Relaxed structures: Al2B3N5

In Al2B3N5, a fraction x of the Al atoms was replaced by In. Every composition used one cell of 10 atoms with 2 of these sites, and the atoms and the lattice relaxed.

Al2B3N5 (Imm2), relaxed in PBEsol (VASP):
{"group": "Imm2", "cell": {"a": 2.752, "b": 13.707, "c": 4.009}, "sites": [["Al", "4d", 0, 0.3939, 0.9961], ["B", "2a", 0, 0, 0.9901], ["B", "4d", 0, 0.2016, 0.0139], ["N", "2b", 0, 0.5, 0.2758], ["N", "4d", 0, 0.0996, 0.1953], ["N", "4d", 0, 0.2861, 0.2867]]}
